Magnetic moments of La3Ni2Ge3 (Cmcm)

The starting structure is that of Er3Fe2Ge3 (Cmcm), with Fe replaced by Ni, and Er replaced by La.

Method
VASP relaxed the atoms and the lattice in PBE, with PBE PAW potentials (Ni_pv, Ge_d, La), a 520 eV cutoff, Gaussian smearing of 0.1 eV and 7×7×2 k-points along the computed cell's own vectors. The spins are collinear and spin–orbit coupling is left out, so no moment has an orbital part. An atom's moment is the part within a sphere round it, so the atoms' moments needn't add up to the cell's.

Computing times, on virtual CPUs of a shared Intel Xeon server
Method | k-points | Work | Runs | Total CPU time
PBE (VASP) | 7×7×2 | 1 cell of 16 atoms, relaxed | 6 | 19 h
A total includes any relaxation, mostly from another method's geometry, and further runs for band edges, spin states, other properties or references, whose cells and meshes can differ.

The PBE formation energy is against the pure elements, each relaxed by the same method, and has no fitted corrections. In a test on known compounds, such values lay typically 0.05 eV per atom from measured enthalpies, and over 0.18 in one case of ten. It doesn't show whether the crystal is stable against other compounds.

Structure
The crystal is orthorhombic (Cmcm). Its 16-atom cell in fractional coordinates:
a, b, c = 5.994, 5.994, 14.758 Å; α, β, γ = 90°, 90°, 138.26°
Ni 0.7862 0.2138 0.8986
Ni 0.2138 0.7862 0.1014
Ni 0.7862 0.2138 0.6014
Ni 0.2138 0.7862 0.3986
Ge 0.6481 0.3519 0.4611
Ge 0.3519 0.6481 0.5389
Ge 0.6481 0.3519 0.0389
Ge 0.3519 0.6481 0.9611
Ge 0.3332 0.6668 0.25
Ge 0.6668 0.3332 0.75
La 0.921 0.079 0.3943
La 0.079 0.921 0.6057
La 0.921 0.079 0.1057
La 0.079 0.921 0.8943
La 0.635 0.365 0.25
La 0.365 0.635 0.75

Spin moments in μB, in the same order of atoms:
PBE: 0.00 0.00 0.00 0.00 0.00 0.00 0.00 0.00 0.00 0.00 0.00 0.00 0.00 0.00 0.00 0.00

Results
Net spin moment of the 16-atom cell: PBE gives 0.00 μB
Formation energy: PBE gives −0.725 eV/atom
Volume: PBE gives 22.07 Å³ per atom

In PBE the state given has no atom with a moment of 0.1 μB or more, and no gap or one of under 0.1 eV. Its spins started with sizes of 1.5 μB on Ni. The crystal was first relaxed from a start with parallel spins, and two other patterns of signs were then tried at that geometry. Both ended with much the same moments as the first. An order that wasn't tried may lie lower. The relaxation kept the symmetry of the atoms and their starting spins. Any distortions of under 0.02 Å were then averaged out.